Relaxed structures: Ni2Cu2N

The amount of Al in Ni2Cu2N was varied, by putting it in place of one Cu atom in cells of 30, 20 and 10 atoms. In each cell the atoms and the lattice relaxed.

Al substituting for Cu in Ni2Cu2N (P4/mmm), 8.33% Al, relaxed in PBEsol:
{"group": "C2/m", "cell": {"a": 10.7, "b": 7.277, "c": 8.461, "beta": 108.54}, "sites": [["Al", "2c", 0, 0, 0.5], ["Cu", "2d", 0, 0.5, 0.5], ["Cu", "4i", 0.0833, 0.5, 0.8329], ["Cu", "4i", 0.0833, 0, 0.8361], ["Cu", "4i", 0.167, 0.5, 0.1677], ["Cu", "4i", 0.1681, 0, 0.1637], ["Cu", "4i", 0.2477, 0.5, 0.5016], ["N", "4i", 0.0832, 0.5, 0.3327], ["N", "4i", 0.0873, 0, 0.3264], ["N", "4i", 0.2488, 0.5, 0.0002], ["Ni", "4e", 0.25, 0.25, 0], ["Ni", "4g", 0, 0.2507, 0], ["Ni", "8j", 0.0811, 0.2504, 0.3375], ["Ni", "8j", 0.1637, 0.2434, 0.6636]]}

Al substituting for Cu in Ni2Cu2N (P4/mmm), 12.5% Al, relaxed in PBEsol:
{"group": "Immm", "cell": {"a": 7.276, "b": 7.567, "c": 7.584}, "sites": [["Al", "2b", 0, 0.5, 0.5], ["Cu", "2a", 0, 0, 0], ["Cu", "2c", 0, 0, 0.5], ["Cu", "2d", 0, 0.5, 0], ["Cu", "8l", 0, 0.2485, 0.2466], ["N", "4i", 0, 0, 0.2508], ["N", "4j", 0, 0.5, 0.2414], ["Ni", "8m", 0.249, 0, 0.2439], ["Ni", "8n", 0.2431, 0.254, 0.5]]}

Al substituting for Cu in Ni2Cu2N (P4/mmm), 25% Al, relaxed in PBEsol:
10
Lattice="2.6847 3.6478 -2.6847 -2.6847 3.6478 2.6847 2.6894 3.6478 2.6894" pbc="T T T"
Cu 1.342 1.824 -1.342
Ni 0 0 0
Ni 0 3.648 0
Ni 2.687 3.648 0.002
N 2.654 5.472 0.035
Cu -1.342 1.824 1.342
Al 1.345 1.824 1.345
Cu 1.345 5.472 1.345
Ni 0.002 3.648 2.687
N 0.035 5.472 2.654
